Relaxed structures: InTiF5

In InTiF5, a fraction x of the Ti atoms was replaced by Zr. Every composition used one cell of 14 atoms with 2 of these sites, and the atoms and the lattice relaxed.

InTiF5 (Imm2), relaxed in PBEsol (VASP):
{"group": "Imm2", "cell": {"a": 7.573, "b": 8.899, "c": 3.907}, "sites": [["F", "2b", 0, 0.5, 0.496], ["F", "4c", 0.2457, 0.5, 0.0005], ["F", "4d", 0, 0.2938, 0.9869], ["In", "2a", 0, 0, 0.9988], ["Ti", "2b", 0, 0.5, 0]]}

InZrF5 (Cm), relaxed in PBEsol (VASP):
{"group": "Cm", "cell": {"a": 10.036, "b": 7.726, "c": 4.182, "beta": 114.52}, "sites": [["F", "2a", 0, 0.5, 0.9996], ["F", "2a", 0.2145, 0.5, 0.6583], ["F", "2a", 0.2855, 0, 0.231], ["F", "4b", 0.0001, 0.2426, 0.5438], ["In", "2a", 0.4999, 0.5, 0.9902], ["Zr", "2a", 0, 0.5, 0.5027]]}
